Relaxed structures: TiPtSi

The amount of Mn in TiPtSi was varied, by putting it in place of one Ti atom in cells of 24 and 12 atoms. In each cell the atoms and the lattice relaxed.

Mn substituting for Ti in TiPtSi (F-43m), 12.5% Mn, spin-polarized, relaxed in PBE (VASP):
{"group": "F-43m", "cell": {"a": 11.787}, "sites": [["Mn", "4d", 0.25, 0.25, 0.75], ["Pt", "16e", 0.1249, 0.1249, 0.1249], ["Pt", "16e", 0.1249, 0.1249, 0.6249], ["Si", "4a", 0, 0, 0], ["Si", "4b", 0, 0, 0.5], ["Si", "24g", 0, 0.25, 0.25], ["Ti", "4c", 0.25, 0.25, 0.25], ["Ti", "24f", 0, 0, 0.249]]}

Mn substituting for Ti in TiPtSi (F-43m), 25% Mn, spin-polarized, relaxed in PBE (VASP):
{"group": "P-43m", "cell": {"a": 5.888}, "sites": [["Mn", "1a", 0, 0, 0], ["Pt", "4e", 0.2513, 0.2513, 0.7487], ["Si", "1b", 0.5, 0.5, 0.5], ["Si", "3d", 0, 0, 0.5], ["Ti", "3c", 0, 0.5, 0.5]]}
